Crystal record: PbV2F8 (I4/mmm)

The starting structure is that of CaCu2F8 (I422), with Cu replaced by V, and Ca replaced by Pb.

Method
VASP relaxed the atoms and the lattice in PBE+U, with PBE PAW potentials (F, V_pv, Pb_d), a 520 eV cutoff, Gaussian smearing of 0.05 eV, U = 3.25 eV on V d and 6×6×6 k-points along the computed cell's own vectors. r2SCAN was run once at that geometry, with no U, from the same starting spins. The spins are collinear and spin–orbit coupling is left out, so no moment has an orbital part. An atom's moment is the part within a sphere round it, so the atoms' moments needn't add up to the cell's. In a test, such moments on V to Ni lay typically 0.2 to 0.4 μB from measured ordered moments. In a test, a search of spin orders like the one below ended with antiparallel spins for three in four known antiferromagnets, and with parallel ones for seven in eight ferromagnets.

Computing times, on virtual CPUs of a shared Intel Xeon server
Method | k-points | Work | Runs | Total CPU time
PBE+U (VASP) | 6×6×6 | 1 cell of 11 atoms, relaxed | 5 | 75 min
r2SCAN (VASP) | 6×6×6 | 1 cell of 11 atoms, fixed geometry | 1 | 46 min
A total includes any relaxation, mostly from another method's geometry, and further runs for band edges, spin states, other properties or references, whose cells and meshes can differ.

A machine-learned potential finds that the relaxed structure, once disturbed, distorts and gains about 59 meV per atom or more. The atoms moved far, or the cell changed much in shape, as it relaxed. So its bonds may not be those of the starting structure. The PBE+U formation energy is against the pure elements, each relaxed by the same method but with no U on V. It includes the fitted corrections of Wang et al. (2021) that the Materials Project uses: −0.462 eV for each F and −1.700 eV for each V. In a test on known compounds, such values lay typically 0.05 eV per atom from measured enthalpies, and over 0.18 in one case of ten. It doesn't show whether the crystal is stable against other compounds.

Results
Property | Method and value
Net spin moment of the 11-atom cell | PBE+U gives 4.00 μB, r2SCAN gives 4.00 μB
Formation energy | PBE+U gives −2.952 eV/atom
Volume | PBE+U gives 13.68 Å³ per atom

In PBE+U the state given has parallel spins, and a gap at the computed k-points. Its spins started with sizes of 3 μB on V. The crystal was first relaxed from a start with parallel spins, and two other patterns of signs were then tried at that geometry. The first state is the one given. The nearest other had antiparallel spins that cancel, and lay within 1 meV per atom of V of it, above or below. So small a difference leaves the true order open. The relaxation kept the symmetry of the atoms and their starting spins. Any distortions of under 0.02 Å were then averaged out. The crystal started in the space group I422 and ended in I4/mmm.

Structure
The crystal is tetragonal, I4/mmm (No. 139), with a = 4.997 Å, c = 12.051 Å. These and the sites are of the conventional cell, and the computed one has 11 atoms.

Element | Site | Position | Spin moment in PBE+U (μB) | Spin moment in r2SCAN (μB)
F | 16m | 0.2500, 0.2500, 0.1526 | −0.01 | −0.01
V | 4d | 0, 1/2, 1/4 | 1.93 | 1.90
Pb | 2a | 0, 0, 0 | 0.00 | 0.00